Relaxed structures: In8P3As5

The P and As atoms of In8P3As5 were arranged in different patterns on the sites that they share. All patterns used one cell of 16 atoms with 8 of these sites, and the atoms and the lattice relaxed.

In8P3As5 (Amm2), Amm2 order with 42% unlike pairs, relaxed in r2SCAN (VASP):
{"group": "Amm2", "cell": {"a": 4.265, "b": 17.059, "c": 12.06}, "sites": [["As", "2b", 0.5, 0, 0.8809], ["As", "4d", 0, 0.1238, 0.6227], ["As", "4e", 0.5, 0.2499, 0.8752], ["In", "2a", 0, 0, 0.2484], ["In", "2a", 0, 0, 0.7533], ["In", "4d", 0, 0.2486, 0.2472], ["In", "4e", 0.5, 0.1209, 0.4948], ["In", "4e", 0.5, 0.126, 0.0071], ["P", "2b", 0.5, 0, 0.3688], ["P", "4d", 0, 0.1244, 0.1273]]}

In8P3As5 (Amm2), Amm2 order with 42% unlike pairs, relaxed in PBEsol (VASP):
{"group": "Amm2", "cell": {"a": 4.249, "b": 17.006, "c": 12.024}, "sites": [["As", "2b", 0.5, 0, 0.8813], ["As", "4d", 0, 0.1238, 0.6227], ["As", "4e", 0.5, 0.2499, 0.8754], ["In", "2a", 0, 0, 0.2482], ["In", "2a", 0, 0, 0.7534], ["In", "4d", 0, 0.2486, 0.247], ["In", "4e", 0.5, 0.1207, 0.4944], ["In", "4e", 0.5, 0.1261, 0.0075], ["P", "2b", 0.5, 0, 0.3684], ["P", "4d", 0, 0.1244, 0.1274]]}

In8P3As5 (Amm2), Amm2 order with 54% unlike pairs, relaxed in r2SCAN (VASP):
{"group": "Amm2", "cell": {"a": 4.265, "b": 17.058, "c": 12.062}, "sites": [["As", "2a", 0, 0, 0.7526], ["As", "4e", 0.5, 0.1259, 0.4991], ["As", "4e", 0.5, 0.126, 0.0045], ["In", "2b", 0.5, 0, 0.131], ["In", "2b", 0.5, 0, 0.6247], ["In", "4d", 0, 0.1251, 0.371], ["In", "4d", 0, 0.1279, 0.8766], ["In", "4e", 0.5, 0.2488, 0.6317], ["P", "2a", 0, 0, 0.2513], ["P", "4d", 0, 0.2499, 0.7517]]}

In8P3As5 (Amm2), Amm2 order with 54% unlike pairs, relaxed in PBEsol (VASP):
{"group": "Amm2", "cell": {"a": 4.25, "b": 17.003, "c": 12.027}, "sites": [["As", "2a", 0, 0, 0.7527], ["As", "4e", 0.5, 0.126, 0.499], ["As", "4e", 0.5, 0.126, 0.0046], ["In", "2b", 0.5, 0, 0.1313], ["In", "2b", 0.5, 0, 0.6244], ["In", "4d", 0, 0.1251, 0.3707], ["In", "4d", 0, 0.1281, 0.8765], ["In", "4e", 0.5, 0.2487, 0.632], ["P", "2a", 0, 0, 0.2513], ["P", "4d", 0, 0.2499, 0.7517]]}

In8P3As5 (Pm), Pm order with 46% unlike pairs, relaxed in r2SCAN (VASP):
{"group": "Pm", "cell": {"a": 10.447, "b": 4.265, "c": 10.447, "beta": 109.51}, "sites": [["As", "1a", 0.2496, 0, 0.4947], ["As", "1a", 0.496, 0, 0.2488], ["As", "1a", 0.9966, 0, 0.7483], ["As", "1b", 0.3768, 0.5, 0.8737], ["As", "1b", 0.8707, 0.5, 0.3681], ["In", "1a", 0.2404, 0, 0.2395], ["In", "1a", 0.5069, 0, 0.0001], ["In", "1a", 0.7436, 0, 0.7478], ["In", "1a", 0.9983, 0, 0.4967], ["In", "1b", 0.1244, 0.5, 0.8766], ["In", "1b", 0.3784, 0.5, 0.6215], ["In", "1b", 0.6218, 0.5, 0.3793], ["In", "1b", 0.8721, 0.5, 0.1149], ["P", "1a", 0.7508, 0, 0.9958], ["P", "1b", 0.1199, 0.5, 0.1202], ["P", "1b", 0.6251, 0.5, 0.6261]]}

In8P3As5 (Pm), Pm order with 46% unlike pairs, relaxed in PBEsol (VASP):
{"group": "Pm", "cell": {"a": 10.415, "b": 4.249, "c": 10.415, "beta": 109.5}, "sites": [["As", "1a", 0.2496, 0, 0.4945], ["As", "1a", 0.4959, 0, 0.2488], ["As", "1a", 0.9964, 0, 0.7482], ["As", "1b", 0.3768, 0.5, 0.8737], ["As", "1b", 0.8704, 0.5, 0.3677], ["In", "1a", 0.24, 0, 0.2391], ["In", "1a", 0.5075, 0, 0.0004], ["In", "1a", 0.7434, 0, 0.7479], ["In", "1a", 0.9984, 0, 0.4966], ["In", "1b", 0.1245, 0.5, 0.8768], ["In", "1b", 0.3787, 0.5, 0.6216], ["In", "1b", 0.6218, 0.5, 0.3799], ["In", "1b", 0.8721, 0.5, 0.1146], ["P", "1a", 0.7509, 0, 0.9957], ["P", "1b", 0.1197, 0.5, 0.1201], ["P", "1b", 0.6252, 0.5, 0.6264]]}

In8P3As5 (Pm), Pm order with 42% unlike pairs, relaxed in r2SCAN (VASP):
{"group": "Pm", "cell": {"a": 10.442, "b": 4.265, "c": 10.448, "beta": 109.49}, "sites": [["As", "1a", 0.2558, 0, 0.0057], ["As", "1a", 0.5016, 0, 0.7489], ["As", "1b", 0.1223, 0.5, 0.6216], ["As", "1b", 0.634, 0.5, 0.1323], ["As", "1b", 0.8785, 0.5, 0.8771], ["In", "1a", 0.2544, 0, 0.2585], ["In", "1a", 0.5072, 0, 0.0033], ["In", "1a", 0.7534, 0, 0.7467], ["In", "1a", 0.993, 0, 0.4945], ["In", "1b", 0.1298, 0.5, 0.8763], ["In", "1b", 0.3744, 0.5, 0.6203], ["In", "1b", 0.6251, 0.5, 0.382], ["In", "1b", 0.8867, 0.5, 0.1324], ["P", "1a", 0.0062, 0, 0.2532], ["P", "1a", 0.7483, 0, 0.4995], ["P", "1b", 0.377, 0.5, 0.3764]]}

In8P3As5 (Pm), Pm order with 42% unlike pairs, relaxed in PBEsol (VASP):
{"group": "Pm", "cell": {"a": 10.41, "b": 4.249, "c": 10.417, "beta": 109.48}, "sites": [["As", "1a", 0.256, 0, 0.006], ["As", "1a", 0.5016, 0, 0.7489], ["As", "1b", 0.1222, 0.5, 0.6215], ["As", "1b", 0.6343, 0.5, 0.1327], ["As", "1b", 0.8786, 0.5, 0.8772], ["In", "1a", 0.2544, 0, 0.2588], ["In", "1a", 0.5074, 0, 0.0033], ["In", "1a", 0.7534, 0, 0.7463], ["In", "1a", 0.9925, 0, 0.4941], ["In", "1b", 0.1298, 0.5, 0.8761], ["In", "1b", 0.3742, 0.5, 0.6198], ["In", "1b", 0.6249, 0.5, 0.3822], ["In", "1b", 0.8871, 0.5, 0.1328], ["P", "1a", 0.0064, 0, 0.2534], ["P", "1a", 0.7481, 0, 0.4994], ["P", "1b", 0.377, 0.5, 0.3762]]}
